Computed properties of La4NiAl3 (Pmm2)

This crystal was built from La4NiGa3 (Pmm2) by replacing Ga by Al.

How was it computed?
We optimised the atoms and lattice with plane-wave r2SCAN in our DFT code, keeping the symmetry. For comparison we relaxed it with the hybrid HSE06 (our DFT code), PBEsol (our DFT code) and the machine-learned potential PET-OMat-S.

Computing times, on virtual CPUs of a shared AMD EPYC server
Method | k-points | One run
r2SCAN (our DFT code) | 9×8×4 | 2.7 min on 1 CPU
PBEsol (our DFT code) | 9×8×4 | 94 s on 1 CPU
r2SCAN+rVV10 (our DFT code) | 9×8×4 | 94 s on 1 CPU
HSE06 (our DFT code) | 7×7×3 | 2.2 min on 4 CPUs
PET-OMat-S | n/a | under 1 s on 1 CPU
PBEsol+DMFT (w2dynamics) | 8×8×4 | not given
One run is the wall time to compute the 8-atom cell from scratch, at fixed geometry with those k-points, plus any analysis of its bands, orbitals and charges, which differs between methods. DMFT's k-points and times are for primitive cells, which can have fewer atoms, and one run covers its bands and all the iterations of its loop.

The properties listed below are for a state with no moment on Ni. HSE06 tends to make a metal's bands too wide and its moments too large, so a GGA is often nearer to measurement. The density of states is a broadened average over interpolated bands, and can be 20% or more from the value at the Fermi level itself.

What does the calculation predict?
Property | r2SCAN | HSE06 | PBEsol | PET-OMat-S
Formation energy (eV/atom) | −0.356 | −0.387 | −0.289 | −0.338
Volume per atom (Å³) | 27.73 | 27.81 | 26.38 | 27.52
Density of states at E_F (states/eV per atom) | 0.95 | 0.75 | 1.08 | n/a
Highest phonon at Γ (cm⁻¹) | 333 | 325 | 341 | 322

It has no band gap in r2SCAN, and the states at the Fermi level are mainly La d and Al p. It has none in HSE06 either. PBEsol in the program GPAW has no result, as it didn't converge within the allowed steps. Dynamical mean-field theory (PBEsol+DMFT in w2dynamics; U = 8.5 eV and J = 0.93 eV on Ni d; no 4f states) describes the paramagnet at 600 K. Such results depend on U and J. The paramagnet is a Fermi liquid. It has a mass enhancement of 1.0 and no large unscreened d moment.

What is known of its stability?
At 0 K, r2SCAN finds it unstable, with imaginary vibration at the zone centre (down to 27i cm⁻¹).

Where are the atoms?
{"space_group": "Pmm2 (No. 25)", "abc_angstrom": [4.396, 4.692, 10.753], "angles": [90, 90, 90], "sites": [["Ni", "1a", 0, 0, 0.2753], ["Al", "1b", 0, 0.5, 0.768], ["Al", "1c", 0.5, 0, 0.3771], ["Al", "1d", 0.5, 0.5, 0.9016], ["La", "1a", 0, 0, 0.0119], ["La", "1b", 0, 0.5, 0.4488], ["La", "1c", 0.5, 0, 0.688], ["La", "1d", 0.5, 0.5, 0.1883]]}